Relaxed structures: La4GeAsTe2

Biaxial strain was applied to La4GeAsTe2 in the (010) plane. Positive strain is tensile. Indices refer to the conventional cell of the ordered crystal (P2/m). On the hexagonal axes of the simpler crystal in which Ge and As aren't told apart, (010) is of the type {11-20}. The atoms and the rest of the lattice relaxed, so that the only stress is the imposed one.

La4GeAsTe2 (P2/m), relaxed in PBEsol:
{"group": "P2/m", "cell": {"a": 7.637, "b": 4.412, "c": 7.772, "beta": 109.15}, "sites": [["As", "1e", 0.5, 0.5, 0], ["Ge", "1a", 0, 0, 0], ["La", "2m", 0.2567, 0, 0.7741], ["La", "2n", 0.2413, 0.5, 0.227], ["Te", "1f", 0, 0.5, 0.5], ["Te", "1g", 0.5, 0, 0.5]]}

La4GeAsTe2 (P2/m), relaxed in HSE06:
{"group": "P2/m", "cell": {"a": 7.722, "b": 4.462, "c": 7.87, "beta": 109.06}, "sites": [["As", "1e", 0.5, 0.5, 0], ["Ge", "1a", 0, 0, 0], ["La", "2m", 0.2567, 0, 0.7759], ["La", "2n", 0.24, 0.5, 0.2253], ["Te", "1f", 0, 0.5, 0.5], ["Te", "1g", 0.5, 0, 0.5]]}

La4GeAsTe2 (P2/m), -1% biaxial strain in the (010) plane, relaxed in r2SCAN:
{"group": "P2/m", "cell": {"a": 7.675, "b": 4.512, "c": 7.829, "beta": 109.1}, "sites": [["As", "1e", 0.5, 0.5, 0], ["Ge", "1a", 0, 0, 0], ["La", "2m", 0.2566, 0, 0.7755], ["La", "2n", 0.2399, 0.5, 0.2248], ["Te", "1f", 0, 0.5, 0.5], ["Te", "1g", 0.5, 0, 0.5]]}

La4GeAsTe2 (P2/m), -1% biaxial strain in the (010) plane, relaxed in PBEsol:
{"group": "P2/m", "cell": {"a": 7.561, "b": 4.445, "c": 7.695, "beta": 109.15}, "sites": [["As", "1e", 0.5, 0.5, 0], ["Ge", "1a", 0, 0, 0], ["La", "2m", 0.2569, 0, 0.7734], ["La", "2n", 0.2415, 0.5, 0.2273], ["Te", "1f", 0, 0.5, 0.5], ["Te", "1g", 0.5, 0, 0.5]]}

La4GeAsTe2 (P2/m), -1% biaxial strain in the (010) plane, relaxed in HSE06:
{"group": "P2/m", "cell": {"a": 7.645, "b": 4.493, "c": 7.791, "beta": 109.07}, "sites": [["As", "1e", 0.5, 0.5, 0], ["Ge", "1a", 0, 0, 0], ["La", "2m", 0.2568, 0, 0.7751], ["La", "2n", 0.2402, 0.5, 0.2256], ["Te", "1f", 0, 0.5, 0.5], ["Te", "1g", 0.5, 0, 0.5]]}

La4GeAsTe2 (P2/m), -0.5% biaxial strain in the (010) plane, relaxed in r2SCAN:
{"group": "P2/m", "cell": {"a": 7.714, "b": 4.495, "c": 7.868, "beta": 109.1}, "sites": [["As", "1e", 0.5, 0.5, 0], ["Ge", "1a", 0, 0, 0], ["La", "2m", 0.2565, 0, 0.7759], ["La", "2n", 0.2397, 0.5, 0.2247], ["Te", "1f", 0, 0.5, 0.5], ["Te", "1g", 0.5, 0, 0.5]]}

La4GeAsTe2 (P2/m), -0.5% biaxial strain in the (010) plane, relaxed in PBEsol:
{"group": "P2/m", "cell": {"a": 7.599, "b": 4.428, "c": 7.733, "beta": 109.15}, "sites": [["As", "1e", 0.5, 0.5, 0], ["Ge", "1a", 0, 0, 0], ["La", "2m", 0.2568, 0, 0.7737], ["La", "2n", 0.2414, 0.5, 0.2271], ["Te", "1f", 0, 0.5, 0.5], ["Te", "1g", 0.5, 0, 0.5]]}

La4GeAsTe2 (P2/m), -0.5% biaxial strain in the (010) plane, relaxed in HSE06:
{"group": "P2/m", "cell": {"a": 7.684, "b": 4.477, "c": 7.83, "beta": 109.07}, "sites": [["As", "1e", 0.5, 0.5, 0], ["Ge", "1a", 0, 0, 0], ["La", "2m", 0.2567, 0, 0.7755], ["La", "2n", 0.2401, 0.5, 0.2255], ["Te", "1f", 0, 0.5, 0.5], ["Te", "1g", 0.5, 0, 0.5]]}

La4GeAsTe2 (P2/m), +0.5% biaxial strain in the (010) plane, relaxed in r2SCAN:
{"group": "P2/m", "cell": {"a": 7.792, "b": 4.464, "c": 7.947, "beta": 109.1}, "sites": [["As", "1e", 0.5, 0.5, 0], ["Ge", "1a", 0, 0, 0], ["La", "2m", 0.2564, 0, 0.7767], ["La", "2n", 0.2395, 0.5, 0.2243], ["Te", "1f", 0, 0.5, 0.5], ["Te", "1g", 0.5, 0, 0.5]]}

La4GeAsTe2 (P2/m), +0.5% biaxial strain in the (010) plane, relaxed in PBEsol:
{"group": "P2/m", "cell": {"a": 7.676, "b": 4.395, "c": 7.811, "beta": 109.15}, "sites": [["As", "1e", 0.5, 0.5, 0], ["Ge", "1a", 0, 0, 0], ["La", "2m", 0.2566, 0, 0.7745], ["La", "2n", 0.2413, 0.5, 0.2268], ["Te", "1f", 0, 0.5, 0.5], ["Te", "1g", 0.5, 0, 0.5]]}

La4GeAsTe2 (P2/m), +0.5% biaxial strain in the (010) plane, relaxed in HSE06:
{"group": "P2/m", "cell": {"a": 7.761, "b": 4.447, "c": 7.909, "beta": 109.07}, "sites": [["As", "1e", 0.5, 0.5, 0], ["Ge", "1a", 0, 0, 0], ["La", "2m", 0.2566, 0, 0.7763], ["La", "2n", 0.2399, 0.5, 0.2251], ["Te", "1f", 0, 0.5, 0.5], ["Te", "1g", 0.5, 0, 0.5]]}

La4GeAsTe2 (P2/m), +1% biaxial strain in the (010) plane, relaxed in r2SCAN:
{"group": "P2/m", "cell": {"a": 7.83, "b": 4.448, "c": 7.987, "beta": 109.1}, "sites": [["As", "1e", 0.5, 0.5, 0], ["Ge", "1a", 0, 0, 0], ["La", "2m", 0.2563, 0, 0.7771], ["La", "2n", 0.2394, 0.5, 0.2242], ["Te", "1f", 0, 0.5, 0.5], ["Te", "1g", 0.5, 0, 0.5]]}

La4GeAsTe2 (P2/m), +1% biaxial strain in the (010) plane, relaxed in PBEsol:
{"group": "P2/m", "cell": {"a": 7.714, "b": 4.379, "c": 7.85, "beta": 109.15}, "sites": [["As", "1e", 0.5, 0.5, 0], ["Ge", "1a", 0, 0, 0], ["La", "2m", 0.2565, 0, 0.7748], ["La", "2n", 0.2412, 0.5, 0.2267], ["Te", "1f", 0, 0.5, 0.5], ["Te", "1g", 0.5, 0, 0.5]]}

La4GeAsTe2 (P2/m), +1% biaxial strain in the (010) plane, relaxed in HSE06:
{"group": "P2/m", "cell": {"a": 7.8, "b": 4.432, "c": 7.948, "beta": 109.07}, "sites": [["As", "1e", 0.5, 0.5, 0], ["Ge", "1a", 0, 0, 0], ["La", "2m", 0.2565, 0, 0.7767], ["La", "2n", 0.2398, 0.5, 0.2249], ["Te", "1f", 0, 0.5, 0.5], ["Te", "1g", 0.5, 0, 0.5]]}

La4GeAsTe2 (P2/m), +1% biaxial strain in the (010) plane, other dimensions held, relaxed in r2SCAN:
{"group": "P2/m", "cell": {"a": 7.83, "b": 4.479, "c": 7.987, "beta": 109.1}, "sites": [["As", "1e", 0.5, 0.5, 0], ["Ge", "1a", 0, 0, 0], ["La", "2m", 0.2564, 0, 0.7772], ["La", "2n", 0.2393, 0.5, 0.2239], ["Te", "1f", 0, 0.5, 0.5], ["Te", "1g", 0.5, 0, 0.5]]}

La4GeAsTe2 (P2/m), +1% biaxial strain in the (010) plane, other dimensions held, relaxed in PBEsol:
{"group": "P2/m", "cell": {"a": 7.714, "b": 4.412, "c": 7.85, "beta": 109.15}, "sites": [["As", "1e", 0.5, 0.5, 0], ["Ge", "1a", 0, 0, 0], ["La", "2m", 0.2566, 0, 0.7749], ["La", "2n", 0.241, 0.5, 0.2264], ["Te", "1f", 0, 0.5, 0.5], ["Te", "1g", 0.5, 0, 0.5]]}

La4GeAsTe2 (P2/m), +1% biaxial strain in the (010) plane, other dimensions held, relaxed in HSE06:
{"group": "P2/m", "cell": {"a": 7.8, "b": 4.462, "c": 7.948, "beta": 109.07}, "sites": [["As", "1e", 0.5, 0.5, 0], ["Ge", "1a", 0, 0, 0], ["La", "2m", 0.2566, 0, 0.7768], ["La", "2n", 0.2397, 0.5, 0.2247], ["Te", "1f", 0, 0.5, 0.5], ["Te", "1g", 0.5, 0, 0.5]]}
